Relaxed structures: MnIrCoAl

Films of MnIrCoAl with (110) faces were cut to different thicknesses. Each has the bulk's composition, and bare surfaces. The in-plane lattice was held at the bulk's, and all atoms relaxed.

The (110) surface of MnIrCoAl (F-43m), 4.1 Å film, spin-polarized, relaxed in PBEsol:
8
Lattice="5.8343 0 0 0 4.1255 0 0 0 15.0627" pbc="T T F"
Al 5.808 2.063 6.346
Mn 2.938 2.063 6.513
Ir 1.494 0 6.607
Co 4.346 0 6.676
Co 1.429 2.063 8.386
Mn 0.02 0 8.55
Ir 4.411 2.063 8.456
Al 2.891 0 8.717

The (110) surface of MnIrCoAl (F-43m), 4.1 Å film, spin-polarized, relaxed in r2SCAN (doubtful):
8
Lattice="5.8786 0 0 0 4.1568 0 0 0 15.0627" pbc="T T F"
Mn 2.919 2.078 6.118
Al 0.023 2.078 6.339
Ir 1.383 0 6.715
Co 4.493 0 6.702
Ir 4.322 2.078 8.347
Co 1.554 2.078 8.361
Al 2.963 0 8.724
Mn 5.858 0 8.945

The (110) surface of MnIrCoAl (F-43m), 6.2 Å film, spin-polarized, relaxed in PBEsol:
12
Lattice="5.8343 0 0 0 4.1255 0 0 0 17.1254" pbc="T T F"
Al 5.816 2.063 6.406
Mn 2.928 2.063 6.476
Ir 1.442 0 6.587
Co 4.415 0 6.676
Mn 0.016 0 8.563
Al 2.898 0 8.563
Co 1.419 2.063 8.563
Ir 4.388 2.063 8.563
Co 4.415 0 10.45
Ir 1.442 0 10.539
Mn 2.928 2.063 10.649
Al 5.816 2.063 10.72

The (110) surface of MnIrCoAl (F-43m), 6.2 Å film, spin-polarized, relaxed in r2SCAN (doubtful):
12
Lattice="5.8786 0 0 0 4.1568 0 0 0 17.1254" pbc="T T F"
Mn 2.953 2.078 6.415
Ir 1.416 0 6.53
Al 0.004 2.078 6.492
Co 4.468 0 6.552
Al 2.931 0 8.563
Mn 5.867 0 8.563
Co 1.472 2.078 8.563
Ir 4.382 2.078 8.563
Ir 1.416 0 10.596
Co 4.468 0 10.574
Al 0.004 2.078 10.633
Mn 2.953 2.078 10.711

The (110) surface of MnIrCoAl (F-43m), 8.3 Å film, spin-polarized, relaxed in PBEsol:
16
Lattice="5.8343 0 0 0 4.1255 0 0 0 19.1881" pbc="T T F"
Mn 2.919 2.063 6.436
Al 5.825 2.063 6.393
Ir 1.453 0 6.603
Co 4.405 0 6.677
Ir 4.37 2.063 8.536
Mn 0.011 0 8.567
Al 2.902 0 8.607
Co 1.452 2.063 8.565
Co 4.369 0 10.623
Mn 2.928 2.063 10.622
Al 5.82 2.063 10.581
Ir 1.453 0 10.652
Co 1.487 2.063 12.511
Ir 4.371 2.063 12.585
Mn 0.002 0 12.752
Al 2.908 0 12.795

The (110) surface of MnIrCoAl (F-43m), 8.3 Å film, spin-polarized, relaxed in r2SCAN:
16
Lattice="5.8786 0 0 0 4.1568 0 0 0 19.1881" pbc="T T F"
Mn 2.947 2.078 6.429
Ir 1.413 0 6.5
Co 4.46 0 6.519
Al 0.012 2.078 6.495
Mn 0.002 0 8.538
Al 2.929 0 8.531
Co 1.471 2.078 8.581
Ir 4.4 2.078 8.568
Ir 1.46 0 10.62
Co 4.411 0 10.608
Mn 2.942 2.078 10.65
Al 5.869 2.078 10.657
Al 2.951 0 12.693
Co 1.521 2.078 12.669
Ir 4.353 2.078 12.689
Mn 0.008 0 12.76

The (110) surface of MnIrCoAl (F-43m), 10.3 Å film, spin-polarized, relaxed in PBEsol:
20
Lattice="5.8343 0 0 0 4.1255 0 0 0 21.2509" pbc="T T F"
Mn 2.923 2.063 6.449
Al 5.823 2.063 6.407
Ir 1.461 0 6.593
Co 4.395 0 6.66
Mn 0.007 0 8.542
Al 2.91 0 8.592
Co 1.444 2.063 8.574
Ir 4.377 2.063 8.559
Ir 1.447 0 10.625
Co 4.388 0 10.625
Mn 2.921 2.063 10.625
Al 5.825 2.063 10.625
Mn 0.007 0 12.709
Al 2.91 0 12.658
Co 1.444 2.063 12.677
Ir 4.377 2.063 12.692
Co 4.395 0 14.591
Ir 1.461 0 14.658
Mn 2.923 2.063 14.802
Al 5.823 2.063 14.844

The (110) surface of MnIrCoAl (F-43m), 10.3 Å film, spin-polarized, relaxed in r2SCAN:
20
Lattice="5.8786 0 0 0 4.1568 0 0 0 21.2509" pbc="T T F"
Mn 2.951 2.078 6.413
Ir 1.411 0 6.497
Co 4.462 0 6.522
Al 0.007 2.078 6.477
Mn 0.002 0 8.542
Al 2.933 0 8.522
Co 1.469 2.078 8.563
Ir 4.399 2.078 8.557
Ir 1.486 0 10.625
Co 4.406 0 10.625
Mn 2.937 2.078 10.625
Al 5.871 2.078 10.625
Mn 0.002 0 12.709
Al 2.933 0 12.729
Co 1.469 2.078 12.688
Ir 4.399 2.078 12.694
Co 4.462 0 14.728
Ir 1.411 0 14.754
Al 0.007 2.078 14.774
Mn 2.951 2.078 14.838
